Relaxed structures: Pb2ScNbO6

In Pb2ScNbO6, every Nb atom was replaced by V, Sb or Ta. Each began in the structure of Pb2ScNbO6, and the atoms and the lattice relaxed within its symmetry.

Pb2ScVO6 (Amm2), relaxed in PBEsol:
{"group": "Amm2", "cell": {"a": 7.556, "b": 5.849, "c": 6.075}, "sites": [["O", "4c", 0.276, 0, 0.5659], ["O", "4d", 0, 0.2342, 0.7977], ["O", "4e", 0.5, 0.2303, 0.2997], ["Pb", "4c", 0.2361, 0, 0.9549], ["Sc", "2a", 0, 0, 0.512], ["V", "2b", 0.5, 0, 0.4655]]}

Pb2ScVO6 (Amm2), held on the lattice of Pb2ScNbO6, relaxed in PBEsol:
{"group": "Amm2", "cell": {"a": 8.03, "b": 5.792, "c": 5.894}, "sites": [["O", "4c", 0.277, 0, 0.5599], ["O", "4d", 0, 0.2318, 0.7961], ["O", "4e", 0.5, 0.2322, 0.3025], ["Pb", "4c", 0.2321, 0, 0.9553], ["Sc", "2a", 0, 0, 0.5128], ["V", "2b", 0.5, 0, 0.4735]]}
